Monoclinic PbGePAs from first principles

PbGePAs was built from SnGePAs (Cm; itself made from GeP by substitution) by replacing Sn by Pb.

How was it computed?
Our DFT code relaxed the cell in PBEsol, with our DFT code's soft PAW datasets, plane waves to 420 eV, Gaussian smearing of 0.1 eV. That geometry also served for r2SCAN+SOC (our DFT code). A copy was also relaxed with the machine-learned potential PET-OMat-S.

Computing times, on virtual CPUs of a shared Intel Xeon (Granite Rapids) server
Method | k-points | One run
PBEsol (our DFT code) | 12×12×6 | 2.7 min on 1 CPU
r2SCAN+SOC (our DFT code) | 12×12×6 | 10 min on 2 CPUs
PET-OMat-S | n/a | under 1 s on 1 CPU
One run is the wall time to compute the 4-atom cell from scratch, at fixed geometry with those k-points, plus any analysis of its bands, orbitals and charges, which differs between methods.

The density of states is a broadened average over interpolated bands, and can be 20% or more from the value at the Fermi level itself. The formation energy's elemental references include orthorhombic P.

Where are the atoms?
data_PbGePAs
_symmetry_space_group_name_H-M 'Cm'
_symmetry_Int_Tables_number 8
_cell_length_a 6.999
_cell_length_b 3.77
_cell_length_c 7.19
_cell_angle_alpha 90
_cell_angle_beta 113.67
_cell_angle_gamma 90
loop_
_atom_site_label
_atom_site_fract_x
_atom_site_fract_y
_atom_site_fract_z
P1 0.2603 0 0.6837
Ge1 0.497 0 0.5071
As1 0.8082 0 0.2506
Pb1 0.0075 0 0.9855

What does the calculation predict?
Property | Method and value
Formation energy (eV/atom) | PBEsol gives 0.096, PET-OMat-S gives 0.124
Volume per atom (Å³) | PBEsol gives 21.72, PET-OMat-S gives 23.11
Bulk modulus (GPa) | PET-OMat-S gives 46
Density of states within 0.4 eV of E_F (states/eV per atom) | PBEsol gives 0.36, r2SCAN+SOC gives 0.31

It has no band gap in PBEsol.

What is known of its stability?
At 0 K, PET-OMat-S finds no imaginary vibration in a supercell of 16 atoms. Local-orbital revPBE+D3(BJ) in the program CP2K relaxes the crystal into a higher symmetry, or very nearly so. In PBEsol it is unstable against its elements.